Relaxed structures: AuCu5

Films of AuCu5 were cut with (010) or (100) faces. Each has the bulk's composition, and bare surfaces. The in-plane lattice was held at the bulk's, and all atoms relaxed.

AuCu5 (Cmmm), relaxed in r2SCAN:
{"group": "Cmmm", "cell": {"a": 3.687, "b": 11.033, "c": 3.692}, "sites": [["Au", "2c", 0, 0.5, 0.5], ["Cu", "2a", 0, 0, 0], ["Cu", "4i", 0, 0.3275, 0], ["Cu", "4j", 0, 0.1725, 0.5]]}

AuCu5 (Cmmm), relaxed in PBEsol:
{"group": "Cmmm", "cell": {"a": 3.668, "b": 10.974, "c": 3.675}, "sites": [["Au", "2c", 0, 0.5, 0.5], ["Cu", "2a", 0, 0, 0], ["Cu", "4i", 0, 0.3279, 0], ["Cu", "4j", 0, 0.1723, 0.5]]}

The (010) surface of AuCu5 (Cmmm), 11.0 Å film, relaxed in r2SCAN:
12
Lattice="3.6921 0 0 0 3.6869 0 0 0 22.268" pbc="T T F"
Cu 0 0 6.524
Cu 1.846 1.843 6.528
Au 1.846 0 8.372
Cu 0 1.843 8.356
Cu 0 0 10.271
Cu 1.846 1.843 10.281
Cu 1.846 0 11.987
Cu 0 1.843 11.997
Cu 0 0 13.912
Au 1.846 1.843 13.896
Cu 1.846 0 15.74
Cu 0 1.843 15.744

The (010) surface of AuCu5 (Cmmm), 11.0 Å film, relaxed in PBEsol:
12
Lattice="3.6752 0 0 0 3.6681 0 0 0 22.268" pbc="T T F"
Cu 0 0 6.552
Cu 1.838 1.834 6.554
Au 1.838 0 8.388
Cu 0 1.834 8.377
Cu 0 0 10.273
Cu 1.838 1.834 10.284
Cu 1.838 0 11.984
Cu 0 1.834 11.995
Cu 0 0 13.891
Au 1.838 1.834 13.88
Cu 1.838 0 15.714
Cu 0 1.834 15.716

The (100) surface of AuCu5 (Cmmm), 11.0 Å film, relaxed in r2SCAN:
36
Lattice="11.0336 0 0 0 3.6921 0 0 0 22.171" pbc="T T F"
Au 0 1.846 6.403
Cu 5.517 0 6.508
Cu 1.893 0 6.565
Cu 9.14 0 6.565
Cu 3.625 1.846 6.553
Cu 7.409 1.846 6.553
Cu 0 0 8.283
Cu 3.62 0 8.316
Cu 7.413 0 8.316
Cu 1.884 1.846 8.304
Au 5.517 1.846 8.317
Cu 9.15 1.846 8.304
Cu 1.901 0 10.152
Cu 5.517 0 10.165
Cu 9.132 0 10.152
Au 0 1.846 10.155
Cu 3.612 1.846 10.164
Cu 7.422 1.846 10.164
Cu 0 0 12.005
Cu 3.615 0 12.019
Cu 7.418 0 12.019
Cu 1.905 1.846 12.007
Au 5.517 1.846 12.016
Cu 9.129 1.846 12.007
Cu 1.897 0 13.855
Cu 5.517 0 13.888
Cu 9.137 0 13.855
Au 0 1.846 13.854
Cu 3.633 1.846 13.867
Cu 7.401 1.846 13.867
Cu 3.623 0 15.606
Cu 7.41 0 15.606
Cu 1.892 1.846 15.618
Cu 9.141 1.846 15.618
Cu 0 0 15.663
Au 5.517 1.846 15.768

The (100) surface of AuCu5 (Cmmm), 11.0 Å film, relaxed in PBEsol:
36
Lattice="10.9734 0 0 0 3.6752 0 0 0 22.171" pbc="T T F"
Au 0 1.838 6.433
Cu 5.487 0 6.529
Cu 1.88 0 6.585
Cu 9.094 0 6.585
Cu 3.607 1.838 6.572
Cu 7.366 1.838 6.572
Cu 0 0 8.3
Cu 3.605 0 8.332
Cu 7.369 0 8.332
Cu 1.872 1.838 8.32
Au 5.487 1.838 8.333
Cu 9.101 1.838 8.32
Cu 1.887 0 10.158
Cu 5.487 0 10.171
Cu 9.086 0 10.158
Au 0 1.838 10.16
Cu 3.595 1.838 10.169
Cu 7.379 1.838 10.169
Cu 0 0 12
Cu 3.6 0 12.013
Cu 7.374 0 12.013
Cu 1.892 1.838 12.002
Au 5.487 1.838 12.011
Cu 9.081 1.838 12.002
Cu 1.882 0 13.839
Cu 9.091 0 13.839
Au 0 1.838 13.838
Cu 5.487 0 13.871
Cu 3.614 1.838 13.851
Cu 7.359 1.838 13.851
Cu 0 0 15.642
Cu 3.607 0 15.586
Cu 7.367 0 15.586
Cu 1.88 1.838 15.599
Cu 9.094 1.838 15.599
Au 5.487 1.838 15.738
